Relaxed structures: SnHfNb2S8

One point defect at a time was put into SnHfNb2S8: S vacancy (next to 1 Nb and 2 Sn); Nb vacancy (site 1 of 2); Sn-on-Nb antisite (site 1 of 2). The perfect cell has 24 atoms. Its lattice was held, and the atoms relaxed.

SnHfNb2S8 (P2/m), relaxed in r2SCAN+D3(BJ)-ATM:
{"group": "P2/m", "cell": {"a": 6.26, "b": 3.512, "c": 11.742, "beta": 90.48}, "sites": [["Hf", "1c", 0, 0, 0.5], ["Nb", "1e", 0.5, 0.5, 0], ["Nb", "1h", 0.5, 0.5, 0.5], ["S", "2m", 0.3377, 0, 0.6237], ["S", "2m", 0.3423, 0, 0.1237], ["S", "2n", 0.1735, 0.5, 0.3755], ["S", "2n", 0.1825, 0.5, 0.8755], ["Sn", "1a", 0, 0, 0]]}

A neutral S vacancy (next to 1 Nb and 2 Sn) in SnHfNb2S8 (P2/m), 24-atom cell, relaxed in r2SCAN+D3(BJ):
23
Lattice="0 7.0134 0 6.2515 3.5067 0.0254 -0.05 3.5067 -11.6533" pbc="T T T"
Sn 0.022 3.691 -11.265
Sn 0.022 6.829 -11.265
S 3.872 6.961 -10.245
S 3.872 10.573 -10.245
S 1.221 8.767 -10.129
S 2.042 3.517 -7.296
S 5.099 5.26 -7.299
S 2.042 7.003 -7.296
S 5.108 8.767 -7.312
Nb 3.054 8.767 -5.86
Nb 3.078 5.26 -5.826
Hf 6.191 7.014 -5.828
Hf 6.191 10.52 -5.828
S 1.028 5.26 -4.38
S 4.089 7.021 -4.382
S 1.033 8.767 -4.391
S 4.089 10.513 -4.382
S 2.101 3.418 -1.454
S 2.101 7.102 -1.454
S 5.078 5.26 -1.42
S 5.416 8.767 -1.333
Nb 3.083 5.26 -0.256
Nb 3.454 8.767 -0.24

A neutral S vacancy (next to 1 Nb and 2 Sn) in SnHfNb2S8 (P2/m), 24-atom cell, relaxed in rVV10:
23
Lattice="0 7.127 0 6.3586 3.5635 0.0237 -0.0478 3.5635 -11.5985" pbc="T T T"
Sn 0.022 3.74 -11.14
Sn 0.022 6.951 -11.14
S 3.895 7.062 -10.181
S 3.895 10.755 -10.181
S 1.293 8.909 -10.034
S 2.083 3.576 -7.278
S 5.192 5.345 -7.288
S 2.083 7.115 -7.278
S 5.204 8.909 -7.303
Nb 3.14 5.345 -5.798
Hf 6.301 7.128 -5.803
Nb 3.106 8.909 -5.839
Hf 6.301 10.69 -5.803
S 1.053 8.909 -4.356
S 1.047 5.345 -4.345
S 4.162 7.135 -4.348
S 4.162 10.682 -4.348
S 2.15 3.464 -1.478
S 5.143 5.345 -1.455
S 2.15 7.227 -1.478
S 5.508 8.909 -1.361
Nb 3.13 5.345 -0.315
Nb 3.535 8.909 -0.248

A neutral S vacancy (next to 1 Nb and 2 Sn) in SnHfNb2S8 (P2/m), 24-atom cell, relaxed in r2SCAN+D3(BJ)-ATM:
23
Lattice="0 7.0231 0 6.2602 3.5116 0.0257 -0.0503 3.5116 -11.7422" pbc="T T T"
Sn 0.02 3.693 -11.358
Sn 0.02 6.842 -11.358
S 3.876 6.97 -10.337
S 3.876 10.588 -10.337
S 1.225 8.779 -10.22
S 5.116 8.779 -7.352
S 2.046 3.521 -7.338
S 5.107 5.267 -7.34
S 2.046 7.013 -7.338
Nb 3.082 5.267 -5.869
Hf 6.2 7.023 -5.871
Nb 3.059 8.779 -5.901
Hf 6.2 10.534 -5.871
S 1.03 5.267 -4.425
S 4.095 7.03 -4.426
S 1.034 8.779 -4.435
S 4.095 10.528 -4.426
S 2.106 3.421 -1.456
S 2.106 7.113 -1.456
S 5.083 5.267 -1.422
S 5.424 8.779 -1.335
Nb 3.085 5.267 -0.262
Nb 3.461 8.779 -0.24

A neutral Nb vacancy (site 1 of 2) in SnHfNb2S8 (P2/m), 24-atom cell, relaxed in r2SCAN+D3(BJ) (doubtful: the cell, or its vacuum, may be too small for this result):
23
Lattice="0 7.0134 0 6.2515 3.5067 0.0254 -0.05 3.5067 -11.6533" pbc="T T T"
Nb 3.167 5.262 -11.083
S 1.23 8.769 -10.627
S 4.147 7.046 -10.065
S 4.147 10.492 -10.065
S 1.044 5.262 -10.039
S 2.063 3.509 -7.275
S 5.097 5.262 -7.275
S 2.063 7.016 -7.275
S 5.102 8.769 -7.263
Nb 3.096 5.263 -5.823
Hf 6.2 7.02 -5.812
Nb 3.074 8.769 -5.819
Hf 6.2 10.518 -5.812
S 1.039 5.262 -4.362
S 4.086 7.016 -4.361
S 1.031 8.769 -4.4
S 4.086 10.523 -4.361
S 2.081 2.79 -1.509
S 2.081 7.735 -1.509
S 5.06 8.769 -1.396
S 4.99 5.262 -1.274
Sn 6.211 3.515 -0.039
Sn 6.211 7.01 -0.039

A neutral Nb vacancy (site 1 of 2) in SnHfNb2S8 (P2/m), 24-atom cell, relaxed in rVV10 (doubtful: the cell, or its vacuum, may be too small for this result):
23
Lattice="0 7.127 0 6.3586 3.5635 0.0237 -0.0478 3.5635 -11.5985" pbc="T T T"
Nb 3.195 5.348 -10.999
S 1.281 8.911 -10.568
S 4.213 7.164 -10.009
S 4.213 10.658 -10.009
S 1.084 5.348 -9.938
S 2.098 3.567 -7.253
S 5.178 5.348 -7.254
S 2.098 7.129 -7.253
S 5.188 8.911 -7.243
Nb 3.159 5.348 -5.782
Hf 6.305 7.136 -5.782
Nb 3.121 8.911 -5.794
Hf 6.305 10.686 -5.782
S 1.042 8.911 -4.368
S 1.051 5.348 -4.317
S 4.155 7.129 -4.315
S 4.155 10.693 -4.315
S 2.144 2.833 -1.52
S 2.144 7.862 -1.52
S 5.141 8.911 -1.434
S 5.074 5.348 -1.32
Sn 6.313 7.136 -0.064
Sn 6.313 10.686 -0.064

A neutral Nb vacancy (site 1 of 2) in SnHfNb2S8 (P2/m), 24-atom cell, relaxed in r2SCAN+D3(BJ)-ATM (doubtful: the cell, or its vacuum, may be too small for this result):
23
Lattice="0 7.0231 0 6.2602 3.5116 0.0257 -0.0503 3.5116 -11.7422" pbc="T T T"
Nb 3.167 5.27 -11.17
S 1.23 8.781 -10.715
S 4.154 7.051 -10.151
S 4.154 10.512 -10.151
S 1.045 5.27 -10.124
S 2.066 3.514 -7.32
S 5.106 5.27 -7.319
S 2.066 7.025 -7.32
S 5.11 8.781 -7.308
Nb 3.099 5.27 -5.87
Hf 6.208 7.03 -5.857
Nb 3.079 8.781 -5.865
Hf 6.208 10.533 -5.857
S 1.041 5.27 -4.41
S 4.093 7.025 -4.408
S 1.033 8.781 -4.444
S 4.093 10.537 -4.408
S 2.082 2.792 -1.512
S 2.082 7.748 -1.512
S 5.067 8.781 -1.394
S 5 5.27 -1.268
Sn 6.219 3.518 -0.037
Sn 6.219 7.021 -0.037

A neutral Sn-on-Nb antisite (site 1 of 2) in SnHfNb2S8 (P2/m), 24-atom cell, relaxed in r2SCAN+D3(BJ):
{"group": "C2/m", "cell": {"a": 12.503, "b": 7.013, "c": 13.178, "beta": 117.84}, "sites": [["Hf", "4h", 0, 0.2499, 0.5], ["Nb", "2a", 0, 0, 0], ["Nb", "4i", 0.2496, 0, 0.4996], ["S", "4i", 0.0984, 0, 0.8743], ["S", "4i", 0.102, 0.5, 0.8711], ["S", "4i", 0.1494, 0, 0.6252], ["S", "4i", 0.1495, 0.5, 0.6254], ["S", "8j", 0.1066, 0.2504, 0.3754], ["S", "8j", 0.1436, 0.2421, 0.1263], ["Sn", "2b", 0, 0.5, 0], ["Sn", "4e", 0.25, 0.25, 0]]}

A neutral Sn-on-Nb antisite (site 1 of 2) in SnHfNb2S8 (P2/m), 24-atom cell, relaxed in rVV10:
{"group": "C2/m", "cell": {"a": 12.717, "b": 7.127, "c": 13.183, "beta": 118.39}, "sites": [["Hf", "4h", 0, 0.2503, 0.5], ["Nb", "2b", 0, 0.5, 0], ["Nb", "4i", 0.2493, 0.5, 0.4993], ["S", "4i", 0.0951, 0.5, 0.8713], ["S", "4i", 0.0998, 0, 0.8668], ["S", "4i", 0.1501, 0, 0.6268], ["S", "4i", 0.1502, 0.5, 0.6266], ["S", "8j", 0.106, 0.2494, 0.3738], ["S", "8j", 0.1441, 0.2604, 0.1292], ["Sn", "2a", 0, 0, 0], ["Sn", "4e", 0.25, 0.25, 0]]}

A neutral Sn-on-Nb antisite (site 1 of 2) in SnHfNb2S8 (P2/m), 24-atom cell, relaxed in r2SCAN+D3(BJ)-ATM:
{"group": "C2/m", "cell": {"a": 12.521, "b": 7.023, "c": 13.26, "beta": 117.69}, "sites": [["Hf", "4h", 0, 0.2501, 0.5], ["Nb", "2b", 0, 0.5, 0], ["Nb", "4i", 0.2496, 0.5, 0.4996], ["S", "4i", 0.0989, 0.5, 0.8753], ["S", "4i", 0.1025, 0, 0.8721], ["S", "4i", 0.1489, 0.5, 0.6242], ["S", "4i", 0.1489, 0, 0.6244], ["S", "8j", 0.1072, 0.2497, 0.3765], ["S", "8j", 0.1431, 0.2579, 0.1253], ["Sn", "2a", 0, 0, 0], ["Sn", "4e", 0.25, 0.25, 0]]}
